Relaxed structures: Ge3N4

A uniaxial stress strained Ge3N4 along [111]. Positive strain is tensile. The atoms and the rest of the lattice relaxed, so that the only stress is the imposed one.

Ge3N4 (Fd-3m), relaxed in PBEsol+D3(BJ) (VASP):
{"group": "Fd-3m", "origin": 2, "cell": {"a": 8.184}, "sites": [["Ge", "8b", 0.125, 0.125, 0.625], ["Ge", "16c", 0, 0, 0], ["N", "32e", 0.0079, 0.0079, 0.2421]]}

Ge3N4 (Fd-3m), -1.5% uniaxial strain along [111], relaxed in r2SCAN (our DFT code):
{"group": "R-3m", "cell": {"a": 5.821, "c": 14.016}, "sites": [["Ge", "3a", 0, 0, 0], ["Ge", "6c", 0, 0, 0.3756], ["Ge", "9d", 0, 0.5, 0.5], ["N", "6c", 0, 0, 0.2421], ["N", "18h", 0.0214, 0.5107, 0.7528]]}

Ge3N4 (Fd-3m), -1.5% uniaxial strain along [111], relaxed in PBEsol (our DFT code):
{"group": "R-3m", "cell": {"a": 5.833, "c": 14.043}, "sites": [["Ge", "3a", 0, 0, 0], ["Ge", "6c", 0, 0, 0.3756], ["Ge", "9d", 0, 0.5, 0.5], ["N", "6c", 0, 0, 0.2421], ["N", "18h", 0.0214, 0.5107, 0.7528]]}

Ge3N4 (Fd-3m), -1.5% uniaxial strain along [111], relaxed in PBEsol+D3(BJ) (VASP):
{"group": "R-3m", "cell": {"a": 5.8, "c": 13.963}, "sites": [["Ge", "3a", 0, 0, 0], ["Ge", "6c", 0, 0, 0.3757], ["Ge", "9d", 0, 0.5, 0.5], ["N", "6c", 0, 0, 0.2422], ["N", "18h", 0.0209, 0.5104, 0.7527]]}

Ge3N4 (Fd-3m), +1.5% uniaxial strain along [111], relaxed in r2SCAN (our DFT code):
{"group": "R-3m", "cell": {"a": 5.799, "c": 14.443}, "sites": [["Ge", "3a", 0, 0, 0], ["Ge", "6c", 0, 0, 0.3745], ["Ge", "9d", 0, 0.5, 0.5], ["N", "6c", 0, 0, 0.2416], ["N", "18h", 0.0218, 0.5109, 0.7526]]}

Ge3N4 (Fd-3m), +1.5% uniaxial strain along [111], relaxed in PBEsol (our DFT code):
{"group": "R-3m", "cell": {"a": 5.809, "c": 14.471}, "sites": [["Ge", "3a", 0, 0, 0], ["Ge", "6c", 0, 0, 0.3745], ["Ge", "9d", 0, 0.5, 0.5], ["N", "6c", 0, 0, 0.2416], ["N", "18h", 0.0218, 0.5109, 0.7526]]}

Ge3N4 (Fd-3m), +1.5% uniaxial strain along [111], relaxed in PBEsol+D3(BJ) (VASP):
{"group": "R-3m", "cell": {"a": 5.776, "c": 14.388}, "sites": [["Ge", "3a", 0, 0, 0], ["Ge", "6c", 0, 0, 0.3744], ["Ge", "9d", 0, 0.5, 0.5], ["N", "6c", 0, 0, 0.2418], ["N", "18h", 0.0214, 0.5107, 0.7525]]}

Ge3N4 (Fd-3m), +3% uniaxial strain along [111], relaxed in r2SCAN (our DFT code):
{"group": "R-3m", "cell": {"a": 5.79, "c": 14.656}, "sites": [["Ge", "3a", 0, 0, 0], ["Ge", "6c", 0, 0, 0.3741], ["Ge", "9d", 0, 0.5, 0.5], ["N", "6c", 0, 0, 0.2411], ["N", "18h", 0.0219, 0.511, 0.7525]]}

Ge3N4 (Fd-3m), +3% uniaxial strain along [111], relaxed in PBEsol (our DFT code):
{"group": "R-3m", "cell": {"a": 5.8, "c": 14.685}, "sites": [["Ge", "3b", 0, 0, 0.5], ["Ge", "6c", 0, 0, 0.1259], ["Ge", "9e", 0, 0.5, 0], ["N", "6c", 0, 0, 0.2589], ["N", "18h", 0.022, 0.511, 0.2525]]}

Ge3N4 (Fd-3m), +3% uniaxial strain along [111], relaxed in PBEsol+D3(BJ) (VASP):
{"group": "R-3m", "cell": {"a": 5.766, "c": 14.601}, "sites": [["Ge", "3a", 0, 0, 0], ["Ge", "6c", 0, 0, 0.374], ["Ge", "9d", 0, 0.5, 0.5], ["N", "6c", 0, 0, 0.2414], ["N", "18h", 0.0216, 0.5108, 0.7524]]}

Ge3N4 (Fd-3m), +3% uniaxial strain along [111], relaxed in r2SCAN+D3(BJ)-ATM (our DFT code):
{"group": "R-3m", "cell": {"a": 5.777, "c": 14.626}, "sites": [["Ge", "3b", 0, 0, 0.5], ["Ge", "6c", 0, 0, 0.1259], ["Ge", "9e", 0, 0.5, 0], ["N", "6c", 0, 0, 0.2588], ["N", "18h", 0.0218, 0.5109, 0.2525]]}

Ge3N4 (Fd-3m), +3% uniaxial strain along [111], other dimensions held, relaxed in r2SCAN (our DFT code):
{"group": "R-3m", "cell": {"a": 5.809, "c": 14.656}, "sites": [["Ge", "3b", 0, 0, 0.5], ["Ge", "6c", 0, 0, 0.1258], ["Ge", "9e", 0, 0.5, 0], ["N", "6c", 0, 0, 0.2589], ["N", "18h", 0.0221, 0.511, 0.2525]]}

Ge3N4 (Fd-3m), +3% uniaxial strain along [111], other dimensions held, relaxed in PBEsol (our DFT code):
{"group": "R-3m", "cell": {"a": 5.82, "c": 14.685}, "sites": [["Ge", "3a", 0, 0, 0], ["Ge", "6c", 0, 0, 0.3742], ["Ge", "9d", 0, 0.5, 0.5], ["N", "6c", 0, 0, 0.2411], ["N", "18h", 0.0222, 0.5111, 0.7525]]}

Ge3N4 (Fd-3m), +3% uniaxial strain along [111], other dimensions held, relaxed in PBEsol+D3(BJ) (VASP):
{"group": "R-3m", "cell": {"a": 5.787, "c": 14.601}, "sites": [["Ge", "3a", 0, 0, 0], ["Ge", "6c", 0, 0, 0.3741], ["Ge", "9d", 0, 0.5, 0.5], ["N", "6c", 0, 0, 0.2414], ["N", "18h", 0.0217, 0.5109, 0.7525]]}
